Relaxed structures: Mo2S3Se

One point defect at a time was put into Mo2S3Se: S vacancy (site 1 of 3); Se vacancy; Mo vacancy (next to 4 S and 2 Se). The perfect cell has 36 atoms. Its lattice was held, and the atoms relaxed.

Mo2S3Se (Pm), relaxed in r2SCAN+D3(BJ):
{"group": "Pm", "cell": {"a": 5.544, "b": 3.204, "c": 6.524, "beta": 106.36}, "sites": [["Mo", "1a", 0.5038, 0, 0.0037], ["Mo", "1b", 0.9987, 0.5, 0.004], ["S", "1a", 0.7531, 0, 0.7577], ["S", "1a", 0.9166, 0, 0.2514], ["S", "1b", 0.4154, 0.5, 0.2472], ["Se", "1b", 0.2443, 0.5, 0.732]]}

Mo2S3Se (Pm), relaxed in rVV10:
{"group": "Pm", "cell": {"a": 5.629, "b": 3.253, "c": 6.562, "beta": 106.47}, "sites": [["Mo", "1a", 0.5041, 0, 0.0041], ["Mo", "1b", 0.9987, 0.5, 0.0042], ["S", "1a", 0.7526, 0, 0.7558], ["S", "1a", 0.9173, 0, 0.2539], ["S", "1b", 0.4159, 0.5, 0.2494], ["Se", "1b", 0.2434, 0.5, 0.7285]]}

Mo2S3Se (Pm), relaxed in r2SCAN+D3(BJ)-ATM:
{"group": "Pm", "cell": {"a": 5.552, "b": 3.208, "c": 6.598, "beta": 106.18}, "sites": [["Mo", "1a", 0.5038, 0, 0.0036], ["Mo", "1b", 0.9987, 0.5, 0.0039], ["S", "1a", 0.7542, 0, 0.7607], ["S", "1a", 0.9156, 0, 0.2485], ["S", "1b", 0.4143, 0.5, 0.2441], ["Se", "1b", 0.2454, 0.5, 0.7352]]}

A neutral S vacancy (site 1 of 3) in Mo2S3Se (Pm), 36-atom cell, relaxed in r2SCAN+D3(BJ):
35
Lattice="5.5445 6.4072 0.0047 1.8427 -6.4072 -6.2582 -3.7018 6.4072 -6.263" pbc="T T T"
S -0.938 1.601 -11.03
Se 1.84 3.212 -10.871
Se 1.838 6.41 -10.872
S -2.766 4.801 -7.86
S 2.695 -1.56 -7.825
S 2.699 1.57 -7.82
S 0.01 3.126 -7.795
S 5.525 3.282 -7.789
S 2.82 4.821 -7.801
S 0.026 6.396 -7.809
S 2.842 7.957 -7.818
Mo 1.837 -3.176 -6.281
Mo 4.59 -1.591 -6.305
Mo 4.584 1.608 -6.295
Mo 1.853 3.178 -6.268
Mo -0.938 4.791 -6.304
Mo 1.885 6.402 -6.266
Mo -0.94 8.012 -6.309
Mo 1.871 9.607 -6.306
Mo 1.805 0.001 -6.24
Mo -0.913 1.555 -6.239
Mo 4.622 4.847 -6.229
S -2.778 4.811 -4.778
S 2.767 -1.582 -4.735
S 2.768 1.576 -4.729
S 2.779 4.789 -4.72
S 2.783 8.025 -4.732
Se -0.022 3.194 -4.572
Se 5.521 3.205 -4.568
Se -0.02 6.406 -4.598
Se -0.003 -0.002 -4.531
S 0.916 1.629 -1.585
S 3.7 3.205 -1.567
S 3.685 6.424 -1.569
Mo 0.011 0.005 -0.058

A neutral S vacancy (site 1 of 3) in Mo2S3Se (Pm), 36-atom cell, relaxed in rVV10:
35
Lattice="5.6287 6.5057 0.0067 1.8685 -6.5057 -6.2907 -3.7602 6.5057 -6.2974" pbc="T T T"
S -0.956 1.626 -11.078
Se 1.863 3.26 -10.906
Se 1.861 6.508 -10.906
S 2.732 -1.583 -7.881
S 2.737 1.593 -7.877
S 0.008 3.173 -7.852
S -2.809 4.874 -7.918
S 2.863 4.896 -7.858
S 0.025 6.495 -7.865
S 2.885 8.08 -7.875
S 5.607 3.334 -7.843
Mo 1.863 -3.224 -6.316
Mo 4.656 -1.616 -6.34
Mo 1.832 0.001 -6.274
Mo -0.93 1.579 -6.275
Mo 4.652 1.634 -6.329
Mo 1.879 3.226 -6.304
Mo -0.954 4.865 -6.341
Mo 4.689 4.921 -6.263
Mo 1.913 6.5 -6.301
Mo -0.957 8.135 -6.346
Mo 1.897 9.754 -6.34
S -2.822 4.885 -4.792
S 2.807 -1.608 -4.747
S 2.807 1.602 -4.741
S 2.816 4.862 -4.733
S 2.822 8.147 -4.744
Se -0.024 3.245 -4.574
Se 5.603 3.253 -4.568
Se -0.023 6.505 -4.601
Se -0.006 -0.002 -4.535
S 0.93 1.654 -1.608
S 3.757 3.254 -1.588
S 3.741 6.522 -1.59
Mo 0.012 0.005 -0.06

A neutral S vacancy (site 1 of 3) in Mo2S3Se (Pm), 36-atom cell, relaxed in r2SCAN+D3(BJ)-ATM:
35
Lattice="5.5516 6.4156 0.0052 1.8445 -6.4156 -6.3346 -3.7071 6.4156 -6.3398" pbc="T T T"
S -0.94 1.604 -11.185
Se 1.841 3.216 -11.024
Se 1.839 6.418 -11.024
S 2.697 -1.562 -7.901
S 2.702 1.572 -7.895
S 0.01 3.131 -7.868
S 5.531 3.287 -7.864
S -2.769 4.807 -7.938
S 2.823 4.827 -7.875
S 0.026 6.404 -7.885
S 2.846 7.968 -7.894
Mo 1.839 -3.179 -6.357
Mo 4.595 -1.593 -6.382
Mo 4.59 1.61 -6.37
Mo -0.939 4.798 -6.379
Mo -0.942 8.022 -6.386
Mo 1.872 9.619 -6.383
Mo 1.807 0.001 -6.316
Mo -0.915 1.557 -6.313
Mo 1.855 3.182 -6.342
Mo 4.627 4.853 -6.303
Mo 1.887 6.41 -6.341
S -2.783 4.817 -4.856
S 2.77 -1.584 -4.812
S 2.771 1.577 -4.805
S 2.782 4.795 -4.795
S 2.786 8.036 -4.808
Se -0.019 6.415 -4.674
Se -0.003 -0.002 -4.606
Se -0.023 3.199 -4.646
Se 5.527 3.209 -4.642
S 0.917 1.631 -1.585
S 3.705 3.209 -1.567
S 3.69 6.432 -1.569
Mo 0.011 0.005 -0.058

A neutral Se vacancy in Mo2S3Se (Pm), 36-atom cell, relaxed in r2SCAN+D3(BJ):
35
Lattice="5.5445 6.4072 0.0047 1.8427 -6.4072 -6.2582 -3.7018 6.4072 -6.263" pbc="T T T"
S -0.856 1.54 -11.019
Se 1.852 3.095 -10.853
Se 1.869 6.387 -10.842
S -2.755 4.788 -7.856
S 0.001 6.405 -7.897
S 2.763 -1.595 -7.797
S -0.002 0.009 -7.772
S 2.76 1.599 -7.804
S -0.026 3.216 -7.814
S 5.541 3.212 -7.767
S 2.772 4.827 -7.836
S 2.777 7.984 -7.839
Mo 1.873 -3.212 -6.257
Mo 4.605 -1.628 -6.259
Mo -0.959 1.617 -6.261
Mo 4.6 1.602 -6.255
Mo 1.834 3.236 -6.285
Mo -0.912 4.873 -6.339
Mo 1.788 6.41 -6.335
Mo -0.904 7.937 -6.338
Mo 1.854 9.584 -6.298
Mo 1.853 0.005 -6.243
Mo 4.588 4.823 -6.249
S -2.723 4.826 -4.778
S 2.693 7.972 -4.752
S 2.776 -1.612 -4.713
S 2.753 1.632 -4.727
S 2.685 4.858 -4.747
Se 5.539 3.203 -4.557
Se -0.023 3.316 -4.589
Se -0.021 0.024 -4.55
S 0.947 1.618 -1.584
S 3.683 3.185 -1.555
S 3.689 6.399 -1.524
Mo 0.044 -0.008 -0.043

A neutral Se vacancy in Mo2S3Se (Pm), 36-atom cell, relaxed in rVV10:
35
Lattice="5.6287 6.5057 0.0067 1.8685 -6.5057 -6.2907 -3.7602 6.5057 -6.2974" pbc="T T T"
S -0.873 1.564 -11.063
Se 1.874 3.14 -10.885
Se 1.892 6.485 -10.877
S -0.001 6.503 -7.952
S 2.803 -1.62 -7.854
S 2.799 1.624 -7.861
S -0.028 3.265 -7.869
S -2.801 4.86 -7.912
S 2.813 4.9 -7.893
S 2.818 8.109 -7.894
S -0.003 0.01 -7.828
S 5.624 3.261 -7.82
Mo -0.93 4.947 -6.374
Mo 1.815 6.508 -6.37
Mo -0.921 8.059 -6.373
Mo 1.9 -3.262 -6.291
Mo 4.672 -1.653 -6.292
Mo 1.879 0.005 -6.278
Mo -0.976 1.642 -6.296
Mo 4.666 1.627 -6.289
Mo 1.86 3.287 -6.319
Mo 4.654 4.897 -6.283
Mo -3.713 6.497 -6.34
Mo 1.88 9.731 -6.329
S -2.766 4.9 -4.789
S 2.722 4.934 -4.759
S 2.731 8.092 -4.763
S 2.815 -1.636 -4.725
S 2.792 1.657 -4.74
Se -0.024 0.025 -4.552
Se 5.62 3.252 -4.557
Se -0.026 3.37 -4.59
S 0.961 1.642 -1.607
S 3.741 3.235 -1.575
S 3.747 6.497 -1.543

A neutral Se vacancy in Mo2S3Se (Pm), 36-atom cell, relaxed in r2SCAN+D3(BJ)-ATM:
35
Lattice="5.5516 6.4156 0.0052 1.8445 -6.4156 -6.3346 -3.7071 6.4156 -6.3398" pbc="T T T"
S -0.858 1.541 -11.174
Se 1.854 3.098 -11.007
Se 1.871 6.394 -10.994
S 0.001 6.414 -7.976
S 2.766 -1.598 -7.872
S 2.764 1.601 -7.879
S -0.026 3.219 -7.892
S -2.76 4.794 -7.937
S 2.776 4.833 -7.913
S 2.78 7.994 -7.918
S -0.003 0.009 -7.846
S 5.548 3.216 -7.84
Mo 1.836 3.241 -6.361
Mo -0.914 4.878 -6.419
Mo 1.79 6.418 -6.413
Mo -0.906 7.948 -6.418
Mo 1.856 9.597 -6.377
Mo 1.875 -3.217 -6.332
Mo 4.611 -1.63 -6.335
Mo 1.855 0.005 -6.319
Mo -0.961 1.619 -6.338
Mo 4.606 1.604 -6.329
Mo 4.593 4.829 -6.323
S -2.728 4.832 -4.859
S 2.779 -1.614 -4.788
S 2.756 1.635 -4.802
S 2.687 4.865 -4.824
S 2.695 7.983 -4.831
Se -0.024 3.321 -4.666
Se -0.022 0.025 -4.624
Se 5.546 3.207 -4.629
S 0.947 1.62 -1.586
S 3.688 3.191 -1.557
S 3.693 6.408 -1.523
Mo 0.044 -0.008 -0.045

A neutral Mo vacancy (next to 4 S and 2 Se) in Mo2S3Se (Pm), 36-atom cell, relaxed in r2SCAN+D3(BJ):
35
Lattice="5.5445 6.4072 0.0047 1.8427 -6.4072 -6.2582 -3.7018 6.4072 -6.263" pbc="T T T"
S -1.035 1.602 -10.921
Se 1.804 3.09 -10.926
Se 1.817 6.371 -10.822
S 0.09 6.354 -7.87
S 2.777 8.023 -7.883
S 2.765 -1.639 -7.794
S 0.007 -0.018 -7.795
S 2.763 1.569 -7.804
S 0.013 3.197 -7.806
S 5.522 3.187 -7.758
S 2.807 4.741 -7.838
S -2.709 4.917 -7.833
Mo 1.853 6.372 -6.372
Mo 1.858 9.68 -6.379
Mo 1.858 -6.341 -6.258
Mo 4.609 -1.651 -6.265
Mo -0.948 1.601 -6.302
Mo 1.857 3.184 -6.269
Mo -0.889 4.845 -6.296
Mo 4.598 4.806 -6.253
Mo 1.837 -3.245 -6.241
Mo 1.852 -0.024 -6.249
Mo 4.574 1.594 -6.231
S -2.761 4.826 -4.771
S 2.718 8.026 -4.824
S 2.768 -1.637 -4.711
S 2.741 1.588 -4.703
S 2.738 4.822 -4.749
Se -0.027 6.515 -4.66
Se -0.03 0.015 -4.56
Se -0.019 3.208 -4.582
Se 5.503 3.209 -4.536
S 3.797 3.29 -1.61
S 0.947 1.629 -1.498
S 3.678 6.41 -1.497

A neutral Mo vacancy (next to 4 S and 2 Se) in Mo2S3Se (Pm), 36-atom cell, relaxed in rVV10:
35
Lattice="5.6287 6.5057 0.0067 1.8685 -6.5057 -6.2907 -3.7602 6.5057 -6.2974" pbc="T T T"
S -1.041 1.627 -10.986
Se 1.835 3.155 -10.941
Se 1.842 6.471 -10.86
S 2.804 -1.66 -7.852
S 0.005 -0.016 -7.851
S 2.803 1.595 -7.861
S 0.011 3.247 -7.861
S 2.845 4.818 -7.895
S -2.755 4.981 -7.894
S 0.08 6.464 -7.912
S 2.821 8.145 -7.938
S 5.605 3.237 -7.815
Mo 1.879 6.473 -6.405
Mo 1.884 9.825 -6.411
Mo 1.887 -6.441 -6.301
Mo 1.868 -3.294 -6.28
Mo 4.67 -1.679 -6.297
Mo 1.879 -0.023 -6.285
Mo -0.963 1.626 -6.336
Mo 4.641 1.62 -6.268
Mo 1.884 3.235 -6.304
Mo -0.908 4.922 -6.333
Mo 4.665 4.88 -6.29
S -2.805 4.9 -4.788
S 2.78 4.896 -4.763
S 2.762 8.149 -4.834
S 2.804 -1.659 -4.724
S 2.782 1.614 -4.717
Se -0.026 6.609 -4.652
Se -0.032 0.014 -4.563
Se -0.02 3.26 -4.583
Se 5.585 3.258 -4.54
S 3.839 3.314 -1.607
S 0.957 1.65 -1.534
S 3.731 6.504 -1.519

A neutral Mo vacancy (next to 4 S and 2 Se) in Mo2S3Se (Pm), 36-atom cell, relaxed in r2SCAN+D3(BJ)-ATM:
35
Lattice="5.5516 6.4156 0.0052 1.8445 -6.4156 -6.3346 -3.7071 6.4156 -6.3398" pbc="T T T"
S -1.043 1.603 -11.07
Se 1.81 3.097 -11.079
Se 1.818 6.38 -10.973
S 2.781 8.034 -7.963
S 2.769 -1.643 -7.868
S 0.008 -0.019 -7.87
S 2.766 1.57 -7.88
S 0.013 3.2 -7.883
S 2.812 4.747 -7.914
S -2.711 4.927 -7.912
S 0.093 6.358 -7.95
S 5.527 3.192 -7.831
Mo 1.855 6.38 -6.451
Mo 1.862 9.695 -6.458
Mo -0.949 1.603 -6.379
Mo -0.889 4.852 -6.374
Mo 1.859 -6.348 -6.333
Mo 1.836 -3.25 -6.315
Mo 4.616 -1.653 -6.34
Mo 1.854 -0.025 -6.324
Mo 4.577 1.597 -6.305
Mo 1.859 3.187 -6.345
Mo 4.603 4.812 -6.328
S 2.721 8.037 -4.903
S 2.771 -1.641 -4.786
S 2.743 1.59 -4.779
S -2.764 4.832 -4.85
S 2.739 4.829 -4.826
Se -0.019 3.212 -4.659
Se -0.024 6.52 -4.735
Se -0.031 0.014 -4.635
Se 5.507 3.212 -4.609
S 3.807 3.302 -1.614
S 0.941 1.632 -1.498
S 3.681 6.419 -1.495
